Orthorhombic Pb2TiVS6 from first principles

Pb2TiVS6 was built from Pb2TiVO6 (Pmm2; itself made from PbTiO3 by substitution) by replacing O by S.

Our DFT code relaxed the cell in LDA, with our DFT code's soft PAW datasets, plane waves to 420 eV, Gaussian smearing of 0.1 eV. That geometry also served for r2SCAN (our DFT code) and PBE (VASP).

Computing times, on virtual CPUs of a shared Intel Xeon (Granite Rapids) server
Method | k-points | One run
LDA (our DFT code) | 8×4×8 | 1.9 min on 6 CPUs
PBE (VASP) | 8×4×8 | not given
r2SCAN (our DFT code) | 8×4×8 | 5.5 min on 2 CPUs
One run is the wall time to compute the 10-atom cell from scratch, at fixed geometry with those k-points, plus any analysis of its bands, orbitals and charges, which differs between methods.

The density of states is a broadened average over interpolated bands, and can be 20% or more from the value at the Fermi level itself. Spin-orbit coupling is left out of the properties listed below, though the crystal holds Pb. The formation energy's elemental references include the S8 molecule. Bulk Pb2TiVS6 was computed with parallel spins. At its relaxed geometry under LDA, the lower of two antiparallel starts ends within 15 meV per magnetic atom, so the true order is left open.

The crystal is orthorhombic (Pmm2). Its primitive cell in fractional coordinates:
a, b, c = 4.621, 9.171, 4.999 Å; α, β, γ = 90°, 90°, 90°
S 0.5 0.7554 0.5294
S 0 0 0.5266
S 0.5 0 0.9961
S 0.5 0.2446 0.5294
S 0 0.5 0.5246
S 0.5 0.5 0.9867
Ti 0.5 0.5 0.4173
V 0.5 0 0.4072
Pb 0 0.7474 0.8512
Pb 0 0.2526 0.8512

Band gap (eV): LDA gives 0.00, r2SCAN gives 0.10, PBE gives 0.00
Formation energy (eV/atom): LDA gives −0.813
Spin moment per atom (μB): LDA gives 0.09, r2SCAN gives 0.10, PBE gives 0.10
Volume per atom (Å³): LDA gives 21.19
Density of states at E_F (states/eV per atom): LDA gives 0.33, PBE gives 0.23

It has no band gap in LDA.